Relaxed structures: Ca3Mn2CoRu3P6

In Ca3Mn2CoRu3P6, every P atom was replaced by As or Sb. Each began in the structure of Ca3Mn2CoRu3P6, and the atoms and the lattice relaxed within its symmetry.

Ca3Mn2CoRu3As6 (F222), held on the lattice of Ca3Mn2CoRu3P6, spin-polarized, relaxed in PBEsol (VASP):
{"group": "F222", "cell": {"a": 5.568, "b": 9.657, "c": 16.693}, "sites": [["As", "8f", 0, 0.1254, 0], ["As", "16k", 0.0008, 0.1258, 0.6664], ["Ca", "4b", 0, 0, 0.5], ["Ca", "8g", 0, 0, 0.1671], ["Co", "4c", 0.25, 0.25, 0.25], ["Mn", "8h", 0.25, 0.25, 0.5835], ["Ru", "4d", 0.25, 0.25, 0.75], ["Ru", "8h", 0.25, 0.25, 0.0836]]}
